Trigonal Au2InSn from first principles

Au2InSn was derived from Au2InSn (P21/m) by relaxing it anew from a structure of space group R-3m.

How was it computed?
VASP relaxed the cell in PBEsol, with PBE PAW potentials (In_d, Sn_d, Au), a 450 eV cutoff, Gaussian smearing of 0.1 eV. That geometry also served for the hybrid HSE06 (VASP). A copy was also relaxed with the machine-learned potential MACE-MPA-0.

Computing times, on virtual CPUs of a shared Intel Xeon server
Method | k-points | One run
PBEsol (VASP) | 10×10×10 | 72 s on 1 CPU
OFR2 (VASP) | 10×10×10 | 2.1 min on 1 CPU
HSE06 (VASP) | 8×8×8 | 8 min on 16 CPUs
RPA@r2SCAN (VASP) | n/a | 95 min on 16 CPUs
MACE-MPA-0 | n/a | under 1 s on 1 CPU
One run is the wall time to compute the 4-atom cell from scratch, at fixed geometry with those k-points, plus any analysis of its bands, orbitals and charges, which differs between methods. HSE06 (VASP) takes its exact exchange from every second k-point along each axis. The RPA's time for a cell covers about twenty starts of its program, on the primitive cell and several k-meshes, which count as one run.

A machine-learned potential finds that this structure, once disturbed, distorts and gains at least 33 meV per atom. HSE06 tends to make a metal's bands too wide and its moments too large, so a GGA is often nearer to measurement. The density of states is a broadened average over interpolated bands, and can be 20% or more from the value at the Fermi level itself.

Where are the atoms?
data_Au2InSn
_symmetry_space_group_name_H-M 'R-3m'
_symmetry_Int_Tables_number 166
_cell_length_a 4.166
_cell_length_b 4.166
_cell_length_c 17.73
_cell_angle_alpha 90
_cell_angle_beta 90
_cell_angle_gamma 120
loop_
_atom_site_label
_atom_site_fract_x
_atom_site_fract_y
_atom_site_fract_z
In1 0 0 0
Sn1 0 0 0.5
Au1 0 0 0.2504

What does the calculation predict?
Formation energy (eV/atom): PBEsol gives −0.141, MACE-MPA-0 gives −0.158
Volume per atom (Å³): PBEsol gives 22.21, MACE-MPA-0 gives 23.93
Bulk modulus (GPa): MACE-MPA-0 gives 55
Density of states at E_F (states/eV per atom): PBEsol gives 0.42, HSE06 gives 0.34

It has no band gap in PBEsol. It has none in HSE06 either. r2SCAN in the program VASP has no result, as it relaxes the crystal to another structure. r2SCAN-L in the program VASP has no result, as it relaxes the crystal to another structure.

What is known of its stability?
At 0 K, MACE-MPA-0 finds no imaginary vibration in a supercell of 32 atoms. In PBEsol another structure, of space group Pmmn, lies 86 meV/atom lower. The RPA's numerical error is about 5 meV per atom in a crystal with a clear gap and 15 in one without, or at times three times that, so it doesn't resolve smaller differences. In RPA@r2SCAN (VASP), at the PBEsol geometry and so with some strain energy, this crystal's formation energy from the elements is −0.108 eV/atom, and another structure, of space group Pmmn, lies 80 meV/atom lower.